Relaxed structures: Ti3SnH

One point defect at a time was put into Ti3SnH: H vacancy; Sn-on-Ti antisite. The perfect cell has 35 atoms. Its lattice was held, and the atoms relaxed.

Ti3SnH (Pm-3m), relaxed in r2SCAN:
{"group": "Pm-3m", "cell": {"a": 4.161}, "sites": [["H", "1b", 0.5, 0.5, 0.5], ["Sn", "1a", 0, 0, 0], ["Ti", "3c", 0, 0.5, 0.5]]}

Ti3SnH (Pm-3m), relaxed in PBEsol:
{"group": "Pm-3m", "cell": {"a": 4.125}, "sites": [["H", "1b", 0.5, 0.5, 0.5], ["Sn", "1a", 0, 0, 0], ["Ti", "3c", 0, 0.5, 0.5]]}

A neutral H vacancy in Ti3SnH (Pm-3m), 35-atom cell, relaxed in r2SCAN:
{"group": "R-3", "cell": {"a": 15.571, "c": 7.208}, "sites": [["H", "18f", 0.0477, 0.2381, 0.1666], ["Sn", "3a", 0, 0, 0], ["Sn", "18f", 0.0476, 0.2386, 0.6669], ["Ti", "9e", 0, 0.5, 0], ["Ti", "18f", 0.0237, 0.1188, 0.3339], ["Ti", "18f", 0.0239, 0.6186, 0.3332], ["Ti", "18f", 0.0712, 0.8575, 0.9999]]}

A neutral H vacancy in Ti3SnH (Pm-3m), 35-atom cell, relaxed in PBEsol:
{"group": "R-3", "cell": {"a": 15.436, "c": 7.145}, "sites": [["H", "18f", 0.0476, 0.238, 0.1667], ["Sn", "3a", 0, 0, 0], ["Sn", "18f", 0.0476, 0.2388, 0.6669], ["Ti", "9e", 0, 0.5, 0], ["Ti", "18f", 0.0237, 0.1185, 0.3344], ["Ti", "18f", 0.024, 0.6187, 0.3332], ["Ti", "18f", 0.0712, 0.8576, 0]]}

A neutral Sn-on-Ti antisite in Ti3SnH (Pm-3m), 35-atom cell, relaxed in r2SCAN:
35
Lattice="-4.1615 4.1615 4.1615 0 -8.3229 4.1615 4.1615 0 8.3229" pbc="T T T"
Ti -0.002 -2.117 2.032
Sn 0.007 -4.105 4.117
Ti -2.077 -2.087 4.172
Sn -0.007 -0.057 4.206
Ti -2.09 2.104 4.174
Sn 0 -6.242 6.242
Ti -2.084 -4.168 6.247
H -2.078 -2.083 6.244
H 2.03 -2.087 6.239
Ti -2.081 0 6.242
Ti 2.061 0.042 6.23
H -2.083 2.083 6.241
Ti 0.002 -2.045 6.291
Ti -0.012 2.059 6.32
Ti 2.102 -6.248 8.313
Ti -2.071 -2.104 8.31
Ti 2.081 -2.081 8.323
Sn -0.006 -0.021 8.332
Ti -2.084 2.087 8.312
Sn 0.016 -4.11 8.402
Ti -0.128 2.038 10.349
H 2.081 -6.242 10.404
Ti -2.078 -4.155 10.399
Ti 2.101 -4.204 10.416
H -1.698 -2.082 10.416
H 2.132 -2.075 10.406
Ti -2.08 -0.042 10.408
Ti 2.08 0.042 10.4
H 1.698 2.082 10.392
Ti 0.128 -2.038 10.458
Sn -0.016 4.11 12.405
Ti 2.059 -6.236 12.494
Sn 0 -4.161 12.484
Sn 0.006 0.021 12.476
Ti 0.012 -2.059 14.487

A neutral Sn-on-Ti antisite in Ti3SnH (Pm-3m), 35-atom cell, relaxed in PBEsol:
35
Lattice="-4.1254 4.1254 4.1254 0 -8.2509 4.1254 4.1254 0 8.2509" pbc="T T T"
Ti -0.001 -2.096 2.007
Sn 0.008 -4.068 4.081
Ti -2.055 -2.07 4.133
Ti -2.069 2.083 4.137
Sn -0.008 -0.057 4.17
Sn 0 -6.188 6.188
Ti 2.057 -4.162 6.198
Ti -2.055 -4.128 6.191
H -2.057 -2.065 6.191
H 2.014 -2.067 6.188
Ti 0.001 -2.029 6.243
Ti -2.063 0 6.188
Ti 2.035 0.041 6.179
H -2.068 2.065 6.186
Ti -0.014 2.042 6.267
Ti 2.081 -6.193 8.245
Ti -2.056 -2.083 8.24
Ti -2.07 2.07 8.243
Sn 0.01 -4.076 8.336
Ti 2.063 -2.063 8.251
Sn -0.008 -0.02 8.264
H 2.063 -6.188 10.314
Ti 2.09 -4.167 10.323
Ti -2.07 -4.123 10.311
H -1.703 -2.065 10.325
H 2.112 -2.059 10.314
Ti 2.069 0.037 10.304
Ti -0.119 2.018 10.26
H 1.703 2.065 10.302
Ti 0.119 -2.018 10.367
Sn -0.01 4.076 12.291
Ti 2.045 -6.184 12.382
Sn 0 -4.125 12.376
Sn 0.008 0.02 12.363
Ti 0.014 -2.042 14.36
